Relaxed structures: Pb2Sn2S3Se

In Pb2Sn2S3Se, every Pb atom was replaced by Zn, Ge or Cd. Each began in the structure of Pb2Sn2S3Se, and the atoms and the lattice relaxed within its symmetry.

Pb2Sn2S3Se (Cm), relaxed in N12 (VASP):
{"group": "Cm", "cell": {"a": 14.041, "b": 4.165, "c": 7.235, "beta": 100.29}, "sites": [["Pb", "2a", 0.4883, 0.5, 0.0033], ["Pb", "2a", 0.4925, 0, 0.4956], ["S", "2a", 0.137, 0, 0.3752], ["S", "2a", 0.3747, 0, 0.1201], ["S", "2a", 0.3811, 0.5, 0.622], ["Se", "2a", 0.1344, 0.5, 0.8741], ["Sn", "2a", 0.2441, 0.5, 0.2612], ["Sn", "2a", 0.248, 0, 0.7486]]}

Pb2Sn2S3Se (Cm), relaxed in r2SCAN (our DFT code):
{"group": "Cm", "cell": {"a": 13.957, "b": 4.204, "c": 7.276, "beta": 99.91}, "sites": [["Pb", "2a", 0.4947, 0.5, 0.0037], ["Pb", "2a", 0.4993, 0, 0.4936], ["S", "2a", 0.1303, 0, 0.3773], ["S", "2a", 0.3677, 0, 0.123], ["S", "2a", 0.3751, 0.5, 0.6252], ["Se", "2a", 0.1292, 0.5, 0.8764], ["Sn", "2a", 0.2499, 0.5, 0.2555], ["Sn", "2a", 0.2539, 0, 0.7453]]}

Pb2Sn2S3Se (Cm), relaxed in HSE06 (our DFT code):
{"group": "Cm", "cell": {"a": 13.968, "b": 4.204, "c": 7.285, "beta": 99.98}, "sites": [["Pb", "2a", 0.0002, 0.5, 0.4936], ["Pb", "2a", 0.4953, 0.5, 0.0034], ["S", "2a", 0.1292, 0, 0.3772], ["S", "2a", 0.3672, 0, 0.1232], ["S", "2a", 0.3747, 0.5, 0.6262], ["Se", "2a", 0.1285, 0.5, 0.8767], ["Sn", "2a", 0.2502, 0.5, 0.2547], ["Sn", "2a", 0.2548, 0, 0.7451]]}

Zn2Sn2S3Se (Cm), unstable to distortion according to a learned potential, relaxed in PBEsol (our DFT code):
{"group": "Cm", "cell": {"a": 14.891, "b": 3.828, "c": 6.29, "beta": 98.89}, "sites": [["S", "2a", 0.1697, 0, 0.3215], ["S", "2a", 0.3551, 0.5, 0.5974], ["S", "2a", 0.4413, 0, 0.174], ["Se", "2a", 0.0804, 0.5, 0.7994], ["Sn", "2a", 0.2108, 0, 0.7437], ["Sn", "2a", 0.2761, 0.5, 0.1988], ["Zn", "2a", 0.025, 0, 0.1222], ["Zn", "2a", 0.4416, 0, 0.5429]]}

Zn2Sn2S3Se (Cm), unstable to distortion according to a learned potential, relaxed in N12 (VASP):
{"group": "Cm", "cell": {"a": 15.341, "b": 3.844, "c": 6.679, "beta": 101.48}, "sites": [["S", "2a", 0.1715, 0, 0.325], ["S", "2a", 0.3605, 0.5, 0.5724], ["S", "2a", 0.4466, 0, 0.1781], ["Se", "2a", 0.0829, 0.5, 0.7698], ["Sn", "2a", 0.2028, 0, 0.7336], ["Sn", "2a", 0.2703, 0.5, 0.211], ["Zn", "2a", 0.0242, 0, 0.1822], ["Zn", "2a", 0.4411, 0, 0.528]]}

Zn2Sn2S3Se (Cm), unstable to distortion according to a learned potential, relaxed in r2SCAN (our DFT code):
{"group": "Cm", "cell": {"a": 15.536, "b": 3.871, "c": 6.71, "beta": 101.56}, "sites": [["S", "2a", 0.171, 0, 0.3276], ["S", "2a", 0.3621, 0.5, 0.574], ["S", "2a", 0.4476, 0, 0.1748], ["Se", "2a", 0.0823, 0.5, 0.7672], ["Sn", "2a", 0.2015, 0, 0.736], ["Sn", "2a", 0.2696, 0.5, 0.2143], ["Zn", "2a", 0.0244, 0, 0.1813], ["Zn", "2a", 0.4416, 0, 0.5249]]}

Zn2Sn2S3Se (Cm), unstable to distortion according to a learned potential, relaxed in HSE06 (our DFT code):
{"group": "Cm", "cell": {"a": 15.582, "b": 3.88, "c": 6.846, "beta": 101.84}, "sites": [["S", "2a", 0.1718, 0, 0.3313], ["S", "2a", 0.3611, 0.5, 0.5677], ["S", "2a", 0.4472, 0, 0.1777], ["Se", "2a", 0.0836, 0.5, 0.7617], ["Sn", "2a", 0.2019, 0, 0.7329], ["Sn", "2a", 0.2683, 0.5, 0.217], ["Zn", "2a", 0.0245, 0, 0.1887], ["Zn", "2a", 0.4416, 0, 0.5229]]}

Zn2Sn2S3Se (Cm), unstable to distortion according to a learned potential, relaxed in HISS (our DFT code):
{"group": "Cm", "cell": {"a": 15.541, "b": 3.858, "c": 6.807, "beta": 101.8}, "sites": [["S", "2a", 0.1718, 0, 0.3324], ["S", "2a", 0.3612, 0.5, 0.566], ["S", "2a", 0.4487, 0, 0.179], ["Se", "2a", 0.0831, 0.5, 0.7613], ["Sn", "2a", 0.2009, 0, 0.7338], ["Sn", "2a", 0.2677, 0.5, 0.2182], ["Zn", "2a", 0.025, 0, 0.1867], ["Zn", "2a", 0.4415, 0, 0.5227]]}

Ge2Sn2S3Se (Cm), relaxed in PBEsol (our DFT code):
{"group": "Cm", "cell": {"a": 13.389, "b": 3.942, "c": 6.81, "beta": 99.57}, "sites": [["Ge", "2a", 0.0043, 0, 0.0115], ["Ge", "2a", 0.0048, 0.5, 0.4937], ["S", "2a", 0.1059, 0, 0.366], ["S", "2a", 0.373, 0, 0.125], ["S", "2a", 0.3812, 0.5, 0.6253], ["Se", "2a", 0.1108, 0.5, 0.8702], ["Sn", "2a", 0.2569, 0.5, 0.2582], ["Sn", "2a", 0.2631, 0, 0.7502]]}

Ge2Sn2S3Se (Cm), relaxed in N12 (VASP):
{"group": "Cm", "cell": {"a": 14.248, "b": 3.915, "c": 6.753, "beta": 98.76}, "sites": [["Ge", "2a", 0.0113, 0.5, 0.4963], ["Ge", "2a", 0.0119, 0, 0.0128], ["S", "2a", 0.0963, 0, 0.3625], ["S", "2a", 0.3648, 0, 0.1222], ["S", "2a", 0.3742, 0.5, 0.6239], ["Se", "2a", 0.1062, 0.5, 0.8695], ["Sn", "2a", 0.2645, 0.5, 0.2602], ["Sn", "2a", 0.2708, 0, 0.7526]]}

Ge2Sn2S3Se (Cm), relaxed in HSE06 (our DFT code) (doubtful: it relaxed to a cell whose proportions differ from the given one's by over 8%):
{"group": "Cm", "cell": {"a": 14.503, "b": 3.936, "c": 6.79, "beta": 98.63}, "sites": [["Ge", "2a", 0.0115, 0.5, 0.4985], ["Ge", "2a", 0.0122, 0, 0.0135], ["S", "2a", 0.0958, 0, 0.3619], ["S", "2a", 0.3642, 0, 0.1207], ["S", "2a", 0.3738, 0.5, 0.6224], ["Se", "2a", 0.1056, 0.5, 0.8688], ["Sn", "2a", 0.2655, 0.5, 0.2613], ["Sn", "2a", 0.2714, 0, 0.7528]]}

Cd2Sn2S3Se (Cm), unstable to distortion according to a learned potential, relaxed in PBEsol (our DFT code):
{"group": "Cm", "cell": {"a": 15.161, "b": 3.982, "c": 6.358, "beta": 97.79}, "sites": [["Cd", "2a", 0.0228, 0, 0.0776], ["Cd", "2a", 0.4498, 0, 0.5435], ["S", "2a", 0.1703, 0, 0.3422], ["S", "2a", 0.3463, 0.5, 0.6101], ["S", "2a", 0.4231, 0, 0.1499], ["Se", "2a", 0.0916, 0.5, 0.8141], ["Sn", "2a", 0.2258, 0, 0.75], ["Sn", "2a", 0.2704, 0.5, 0.2127]]}

Cd2Sn2S3Se (Cm), unstable to distortion according to a learned potential, relaxed in N12 (VASP):
{"group": "Cm", "cell": {"a": 15.402, "b": 4.01, "c": 6.45, "beta": 97.96}, "sites": [["Cd", "2a", 0.0248, 0, 0.0945], ["Cd", "2a", 0.4453, 0, 0.5489], ["S", "2a", 0.174, 0, 0.3346], ["S", "2a", 0.3456, 0.5, 0.6024], ["S", "2a", 0.4306, 0, 0.1583], ["Se", "2a", 0.0902, 0.5, 0.8053], ["Sn", "2a", 0.2161, 0, 0.7382], ["Sn", "2a", 0.2734, 0.5, 0.2178]]}

Cd2Sn2S3Se (Cm), unstable to distortion according to a learned potential, relaxed in r2SCAN (our DFT code):
{"group": "Cm", "cell": {"a": 15.447, "b": 4.027, "c": 6.525, "beta": 97.7}, "sites": [["Cd", "2a", 0.0237, 0, 0.084], ["Cd", "2a", 0.4484, 0, 0.5458], ["S", "2a", 0.1713, 0, 0.3402], ["S", "2a", 0.3464, 0.5, 0.6036], ["S", "2a", 0.429, 0, 0.1582], ["Se", "2a", 0.0905, 0.5, 0.8072], ["Sn", "2a", 0.2187, 0, 0.7394], ["Sn", "2a", 0.2719, 0.5, 0.2216]]}

Cd2Sn2S3Se (Cm), unstable to distortion according to a learned potential, relaxed in HSE06 (our DFT code):
{"group": "Cm", "cell": {"a": 15.524, "b": 4.03, "c": 6.537, "beta": 97.59}, "sites": [["Cd", "2a", 0.0254, 0, 0.0947], ["Cd", "2a", 0.446, 0, 0.5488], ["S", "2a", 0.1736, 0, 0.3365], ["S", "2a", 0.345, 0.5, 0.5991], ["S", "2a", 0.4313, 0, 0.1611], ["Se", "2a", 0.0898, 0.5, 0.8037], ["Sn", "2a", 0.2154, 0, 0.737], ["Sn", "2a", 0.2735, 0.5, 0.2191]]}

Cd2Sn2S3Se (Cm), unstable to distortion according to a learned potential, relaxed in HISS (our DFT code):
{"group": "Cm", "cell": {"a": 15.571, "b": 4.024, "c": 6.516, "beta": 97.99}, "sites": [["Cd", "2a", 0.0255, 0, 0.103], ["Cd", "2a", 0.4446, 0, 0.549], ["S", "2a", 0.1745, 0, 0.3357], ["S", "2a", 0.3461, 0.5, 0.5958], ["S", "2a", 0.4339, 0, 0.1607], ["Se", "2a", 0.0902, 0.5, 0.7975], ["Sn", "2a", 0.2121, 0, 0.7376], ["Sn", "2a", 0.2731, 0.5, 0.2208]]}

Cd2Sn2S3Se (Cm), held on the lattice of Pb2Sn2S3Se, relaxed in PBEsol (our DFT code):
{"group": "Cm", "cell": {"a": 13.778, "b": 4.153, "c": 7.188, "beta": 99.98}, "sites": [["Cd", "2a", 0.0077, 0, 0.0435], ["Cd", "2a", 0.4718, 0, 0.5096], ["S", "2a", 0.1477, 0, 0.3701], ["S", "2a", 0.3653, 0.5, 0.6019], ["S", "2a", 0.4164, 0, 0.1541], ["Se", "2a", 0.0986, 0.5, 0.8321], ["Sn", "2a", 0.2365, 0, 0.7277], ["Sn", "2a", 0.256, 0.5, 0.2609]]}

Cd2Sn2S3Se (Cm), held on the lattice of Pb2Sn2S3Se, relaxed in N12 (VASP):
{"group": "Cm", "cell": {"a": 13.84, "b": 4.164, "c": 7.397, "beta": 100.76}, "sites": [["Cd", "2a", 0.038, 0.5, 0.4884], ["Cd", "2a", 0.4893, 0.5, 0.9117], ["S", "2a", 0.078, 0.5, 0.8428], ["S", "2a", 0.1359, 0, 0.4209], ["S", "2a", 0.3418, 0.5, 0.6333], ["Se", "2a", 0.4003, 0, 0.1893], ["Sn", "2a", 0.242, 0, 0.7404], ["Sn", "2a", 0.2746, 0.5, 0.2732]]}

Cd2Sn2S3Se (Cm), held on the lattice of Pb2Sn2S3Se, relaxed in r2SCAN (our DFT code):
{"group": "Cm", "cell": {"a": 13.94, "b": 4.191, "c": 7.463, "beta": 100.97}, "sites": [["Cd", "2a", 0.0336, 0.5, 0.4939], ["Cd", "2a", 0.4909, 0.5, 0.9312], ["S", "2a", 0.0771, 0.5, 0.8459], ["S", "2a", 0.133, 0, 0.4169], ["S", "2a", 0.3473, 0.5, 0.6258], ["Se", "2a", 0.4006, 0, 0.186], ["Sn", "2a", 0.245, 0, 0.7317], ["Sn", "2a", 0.2725, 0.5, 0.2686]]}

Cd2Sn2S3Se (Cm), held on the lattice of Pb2Sn2S3Se, relaxed in HSE06 (our DFT code):
{"group": "Cm", "cell": {"a": 13.926, "b": 4.194, "c": 7.476, "beta": 100.86}, "sites": [["Cd", "2a", 0.0376, 0.5, 0.4895], ["Cd", "2a", 0.4898, 0.5, 0.9081], ["S", "2a", 0.0779, 0.5, 0.8429], ["S", "2a", 0.1356, 0, 0.4239], ["S", "2a", 0.3418, 0.5, 0.6322], ["Se", "2a", 0.3999, 0, 0.1929], ["Sn", "2a", 0.2424, 0, 0.7397], ["Sn", "2a", 0.275, 0.5, 0.2709]]}

Cd2Sn2S3Se (Cm), held on the lattice of Pb2Sn2S3Se, relaxed in HISS (our DFT code):
{"group": "Cm", "cell": {"a": 13.933, "b": 4.168, "c": 7.556, "beta": 101.77}, "sites": [["Cd", "2a", 0.0388, 0.5, 0.4913], ["Cd", "2a", 0.4915, 0.5, 0.8863], ["S", "2a", 0.0794, 0.5, 0.8431], ["S", "2a", 0.1348, 0, 0.4346], ["S", "2a", 0.3392, 0.5, 0.63], ["Se", "2a", 0.3971, 0, 0.2052], ["Sn", "2a", 0.2446, 0, 0.7413], ["Sn", "2a", 0.2746, 0.5, 0.2683]]}
